Relaxed structures: CsGdCdTe3

In CsGdCdTe3, one Te atom in 18 (3-fold site) was replaced by Sb or Bi. All runs used one cell of 36 atoms, in which the atoms and the lattice relaxed.

Sb substituting for Te (3-fold site) in CsGdCdTe3 (Cmcm), 1 in 18, spin-polarized, relaxed in PBEsol:
36
Lattice="6.6886 8.4232 0.0043 -6.6886 8.4232 0.0043 0 0.0061 11.6648" pbc="T T T"
Gd -2.23 8.398 0.016
Gd 2.241 8.43 0.021
Gd 6.678 8.43 0.021
Sb 4.459 6.276 0.419
Te -4.476 6.322 0.575
Te 0.017 6.322 0.575
Cd 4.459 7.716 2.775
Te -0.017 1.14 2.925
Cs 2.237 4.216 2.935
Cd -4.479 7.805 2.93
Cd 0.02 7.805 2.93
Te -2.23 9.544 2.922
Te 2.246 9.564 2.929
Cs -0.008 12.639 2.94
Cs -2.23 4.226 2.955
Te 4.459 6.375 5.243
Te -4.467 6.348 5.298
Te 0.008 6.348 5.298
Gd -0.011 0.02 5.825
Gd -2.23 8.426 5.842
Gd 2.241 8.443 5.829
Te -4.456 10.517 6.399
Te -0.003 10.517 6.399
Te 4.459 10.539 6.404
Cs -2.23 12.644 8.721
Cs 0.013 4.215 8.758
Te -2.23 7.293 8.763
Te 2.239 7.305 8.761
Cd -4.463 9.054 8.76
Cd 0.004 9.054 8.76
Cd 4.459 9.075 8.765
Cs 2.217 12.638 8.762
Te -0.009 15.728 8.765
Te -4.446 10.503 11.135
Te -0.013 10.503 11.135
Te 4.459 10.533 11.13

Bi substituting for Te (3-fold site) in CsGdCdTe3 (Cmcm), 1 in 18, spin-polarized, relaxed in PBEsol:
36
Lattice="6.6976 8.4118 0.0186 -6.6976 8.4118 0.0186 0 0.0258 11.6806" pbc="T T T"
Gd 0.013 0.043 0.016
Gd -2.233 8.393 0.035
Gd 2.22 8.455 0.035
Bi 4.465 6.174 0.369
Te -4.489 6.323 0.595
Te 0.024 6.323 0.595
Cd 4.465 7.678 2.774
Te -0.029 1.131 2.935
Te -2.233 9.537 2.943
Cs -2.233 4.229 2.969
Cs 2.217 4.195 2.996
Cd -4.486 7.801 2.954
Cd 0.021 7.801 2.954
Te 2.261 9.543 2.954
Cs 0.016 12.607 3.015
Te -4.47 6.348 5.325
Te 0.005 6.348 5.325
Te 4.465 6.365 5.267
Gd -2.233 8.425 5.865
Gd 2.249 8.434 5.857
Gd 6.681 8.434 5.857
Te -4.47 10.51 6.416
Te 0.005 10.51 6.416
Te 4.465 10.534 6.428
Cs -2.233 12.638 8.653
Cs 0.01 4.231 8.768
Te -2.233 7.307 8.796
Te 2.238 7.321 8.804
Cd -4.465 9.068 8.79
Cd 0 9.068 8.79
Cd 4.465 9.083 8.797
Cs 2.222 12.643 8.786
Te -0.005 15.733 8.822
Te -4.436 10.532 11.158
Te -0.029 10.532 11.158
Te 4.465 10.545 11.161
